Relaxed structures: HfTa3Si2

In HfTa3Si2, a fraction x of the Hf atoms was replaced by Ti. Every composition used one cell of 12 atoms with 2 of these sites, and the atoms and the lattice relaxed.

HfTa3Si2 (Fmm2), relaxed in LDA (VASP):
{"group": "Fmm2", "cell": {"a": 5.051, "b": 8.796, "c": 8.668}, "sites": [["Hf", "4a", 0, 0, 0.9993], ["Si", "8b", 0.25, 0.25, 0.0927], ["Ta", "4a", 0, 0, 0.6755], ["Ta", "8c", 0, 0.1604, 0.3421]]}

HfTa3Si2 (Fmm2), relaxed in mBEEF (VASP):
{"group": "Fmm2", "cell": {"a": 5.058, "b": 8.806, "c": 8.672}, "sites": [["Hf", "4a", 0, 0, 0.9997], ["Si", "8b", 0.25, 0.25, 0.0929], ["Ta", "4a", 0, 0, 0.6745], ["Ta", "8c", 0, 0.1608, 0.3422]]}

HfTiTa6Si4 (Amm2), relaxed in PBEsol (our DFT code):
{"group": "Amm2", "cell": {"a": 5.041, "b": 8.759, "c": 8.675}, "sites": [["Hf", "2b", 0.5, 0, 0.5006], ["Si", "8f", 0.2465, 0.2469, 0.0908], ["Ta", "2a", 0, 0, 0.6833], ["Ta", "2b", 0.5, 0, 0.1735], ["Ta", "4d", 0, 0.1604, 0.3417], ["Ta", "4e", 0.5, 0.1601, 0.8403], ["Ti", "2a", 0, 0, 0.0041]]}

HfTiTa6Si4 (Amm2), relaxed in LDA (VASP):
{"group": "Amm2", "cell": {"a": 5.02, "b": 8.709, "c": 8.626}, "sites": [["Hf", "2b", 0.5, 0, 0.5004], ["Si", "8f", 0.2464, 0.2467, 0.0908], ["Ta", "2a", 0, 0, 0.6835], ["Ta", "2b", 0.5, 0, 0.174], ["Ta", "4d", 0, 0.1601, 0.3417], ["Ta", "4e", 0.5, 0.1598, 0.8402], ["Ti", "2a", 0, 0, 0.0037]]}

HfTiTa6Si4 (Amm2), relaxed in mBEEF (VASP):
{"group": "Amm2", "cell": {"a": 5.027, "b": 8.731, "c": 8.632}, "sites": [["Hf", "2b", 0.5, 0, 0.5003], ["Si", "8f", 0.2467, 0.2473, 0.091], ["Ta", "2a", 0, 0, 0.6822], ["Ta", "2b", 0.5, 0, 0.1726], ["Ta", "4d", 0, 0.1605, 0.3417], ["Ta", "4e", 0.5, 0.1601, 0.8404], ["Ti", "2a", 0, 0, 0.0052]]}

HfTiTa6Si4 (Amm2), relaxed in r2SCAN+SOC (our DFT code):
{"group": "Amm2", "cell": {"a": 5.053, "b": 8.805, "c": 8.719}, "sites": [["Hf", "2b", 0.5, 0, 0.5007], ["Si", "8f", 0.2466, 0.2471, 0.0909], ["Ta", "2a", 0, 0, 0.6829], ["Ta", "2b", 0.5, 0, 0.1732], ["Ta", "4d", 0, 0.1608, 0.3416], ["Ta", "4e", 0.5, 0.1604, 0.8404], ["Ti", "2a", 0, 0, 0.0042]]}

HfTiTa6Si4 (Amm2), relaxed in HSE06 (our DFT code):
{"group": "Amm2", "cell": {"a": 5.053, "b": 8.807, "c": 8.722}, "sites": [["Hf", "2b", 0.5, 0, 0.501], ["Si", "8f", 0.2463, 0.2468, 0.0909], ["Ta", "2a", 0, 0, 0.683], ["Ta", "2b", 0.5, 0, 0.172], ["Ta", "4d", 0, 0.1611, 0.3417], ["Ta", "4e", 0.5, 0.1606, 0.8402], ["Ti", "2a", 0, 0, 0.0053]]}

TiTa3Si2 (Fmm2), relaxed in mBEEF (VASP):
{"group": "Fmm2", "cell": {"a": 4.995, "b": 8.653, "c": 8.592}, "sites": [["Si", "8b", 0.25, 0.25, 0.0893], ["Ta", "4a", 0, 0, 0.6799], ["Ta", "8c", 0, 0.1599, 0.34], ["Ti", "4a", 0, 0, 0.0058]]}
